Relaxed structures: CdGeP2

In CdGeP2, a fraction x of the P atoms was replaced by As. Every composition used one cell of 8 atoms with 4 of these sites, and the atoms and the lattice relaxed.

Cd2Ge2AsP3 (C2), relaxed in LDA (VASP):
{"group": "C2", "cell": {"a": 12.319, "b": 5.708, "c": 5.748, "beta": 117.39}, "sites": [["As", "2b", 0, 0.8536, 0.5], ["Cd", "4c", 0.1295, 0.132, 0.3703], ["Ge", "4c", 0.1263, 0.6196, 0.8807], ["P", "2a", 0, 0.4002, 0], ["P", "4c", 0.2495, 0.3715, 0.7789]]}

CdGeAsP (I212121), relaxed in LDA (VASP):
{"group": "I2_12_12_1", "cell": {"a": 5.737, "b": 5.818, "c": 11.07}, "sites": [["As", "4a", 0.2313, 0.5, 0.25], ["Cd", "4c", 0, 0.25, 0.6159], ["Ge", "4c", 0, 0.25, 0.1223], ["P", "4b", 0.25, 0.0315, 0]]}

Cd2Ge2As3P (C2), relaxed in r2SCAN (VASP):
{"group": "C2", "cell": {"a": 12.601, "b": 5.948, "c": 5.907, "beta": 117.44}, "sites": [["As", "2a", 0, 0.1562, 0], ["As", "4c", 0.2496, 0.6285, 0.2764], ["Cd", "4c", 0.1207, 0.8678, 0.8612], ["Ge", "4c", 0.1234, 0.3805, 0.3782], ["P", "2b", 0, 0.5901, 0.5]]}

Cd2Ge2As3P (C2), relaxed in LDA (VASP):
{"group": "C2", "cell": {"a": 12.547, "b": 5.858, "c": 5.818, "beta": 117.16}, "sites": [["As", "2a", 0, 0.1503, 0], ["As", "4c", 0.2495, 0.6286, 0.2704], ["Cd", "4c", 0.1205, 0.868, 0.8605], ["Ge", "4c", 0.1236, 0.3805, 0.3781], ["P", "2b", 0, 0.5956, 0.5]]}

CdGeAs2 (I-42d), relaxed in LDA (VASP):
{"group": "I-42d", "cell": {"a": 5.895, "c": 11.278}, "sites": [["As", "8d", 0.2268, 0.75, 0.625], ["Cd", "4a", 0, 0, 0], ["Ge", "4b", 0, 0, 0.5]]}
